Relaxed structures: AlPSiS

In AlPSiS, every Si atom was replaced by Ge or Sn. Each began in the structure of AlPSiS, and the atoms and the lattice relaxed within its symmetry.

AlPSiS (P3m1), relaxed in rev-vdW-DF2 (VASP):
{"group": "P3m1", "cell": {"a": 3.564, "c": 7.73}, "sites": [["Al", "1a", 0, 0, 0.9799], ["P", "1b", "1/3", "2/3", 0.428], ["S", "1c", "2/3", "1/3", 0.845], ["Si", "1a", 0, 0, 0.2963]]}

AlPSiS (P3m1), relaxed in LDA (SIESTA):
{"group": "P3m1", "cell": {"a": 3.523, "c": 7.643}, "sites": [["Al", "1a", 0, 0, 0.9794], ["P", "1b", "1/3", "2/3", 0.4321], ["S", "1c", "2/3", "1/3", 0.8401], ["Si", "1a", 0, 0, 0.2978]]}

AlPGeS (P3m1), relaxed in rev-vdW-DF2 (VASP):
{"group": "P3m1", "cell": {"a": 3.628, "c": 7.724}, "sites": [["Al", "1a", 0, 0, 0.9743], ["Ge", "1a", 0, 0, 0.2948], ["P", "1b", "1/3", "2/3", 0.4359], ["S", "1c", "2/3", "1/3", 0.8444]]}

AlPGeS (P3m1), relaxed in r2SCAN+D3(BJ) (VASP):
{"group": "P3m1", "cell": {"a": 3.602, "c": 7.755}, "sites": [["Al", "1a", 0, 0, 0.9761], ["Ge", "1a", 0, 0, 0.293], ["P", "1b", "1/3", "2/3", 0.4305], ["S", "1c", "2/3", "1/3", 0.8496]]}

AlPSnS (P3m1), relaxed in rev-vdW-DF2 (VASP):
{"group": "P3m1", "cell": {"a": 3.795, "c": 7.821}, "sites": [["Al", "1a", 0, 0, 0.9555], ["P", "1b", "1/3", "2/3", 0.4569], ["S", "1c", "2/3", "1/3", 0.8387], ["Sn", "1a", 0, 0, 0.2982]]}

AlPSnS (P3m1), relaxed in r2SCAN+D3(BJ) (VASP):
{"group": "P3m1", "cell": {"a": 3.767, "c": 7.891}, "sites": [["Al", "1a", 0, 0, 0.9582], ["P", "1b", "1/3", "2/3", 0.4501], ["S", "1c", "2/3", "1/3", 0.8453], ["Sn", "1a", 0, 0, 0.2957]]}

AlPSnS (P3m1), relaxed in LDA (SIESTA):
{"group": "P3m1", "cell": {"a": 3.769, "c": 7.52}, "sites": [["Al", "1a", 0, 0, 0.9511], ["P", "1b", "1/3", "2/3", 0.4672], ["S", "1c", "2/3", "1/3", 0.8283], ["Sn", "1a", 0, 0, 0.3027]]}

AlPGeS (P3m1), held on the lattice of AlPSiS, relaxed in HSE06+D3 (VASP):
{"group": "P3m1", "cell": {"a": 3.538, "c": 7.943}, "sites": [["Al", "1a", 0, 0, 0.9802], ["Ge", "1a", 0, 0, 0.2906], ["P", "1b", "1/3", "2/3", 0.427], ["S", "1c", "2/3", "1/3", 0.8515]]}

AlPGeS (P3m1), held on the lattice of AlPSiS, relaxed in rev-vdW-DF2 (VASP):
{"group": "P3m1", "cell": {"a": 3.564, "c": 7.73}, "sites": [["Al", "1a", 0, 0, 0.9751], ["Ge", "1a", 0, 0, 0.2948], ["P", "1b", "1/3", "2/3", 0.4385], ["S", "1c", "2/3", "1/3", 0.8409]]}

AlPGeS (P3m1), held on the lattice of AlPSiS, relaxed in r2SCAN+D3(BJ) (VASP):
{"group": "P3m1", "cell": {"a": 3.544, "c": 7.769}, "sites": [["Al", "1a", 0, 0, 0.9769], ["Ge", "1a", 0, 0, 0.2931], ["P", "1b", "1/3", "2/3", 0.4328], ["S", "1c", "2/3", "1/3", 0.8465]]}
